Relaxed structures: Ge2Sb2Se2Te3

In Ge2Sb2Se2Te3, every Sb atom was replaced by Sc or Bi. Each began in the structure of Ge2Sb2Se2Te3, and the atoms and the lattice relaxed within its symmetry.

Ge2Bi2Se2Te3 (Cm), unstable to distortion according to a learned potential, relaxed in PBEsol (GPAW):
{"group": "Cm", "cell": {"a": 13.255, "b": 5.933, "c": 9.402, "beta": 134.56}, "sites": [["Bi", "2a", 0.1919, 0.5, 0.797], ["Bi", "2a", 0.3023, 0, 0.1909], ["Ge", "2a", 0.0853, 0, 0.3605], ["Ge", "2a", 0.4805, 0, 0.9776], ["Se", "2a", 0.0044, 0, 0.0235], ["Se", "2a", 0.2191, 0, 0.8113], ["Te", "2a", 0.111, 0.5, 0.4005], ["Te", "2a", 0.3095, 0.5, 0.2293], ["Te", "2a", 0.3959, 0, 0.6094]]}
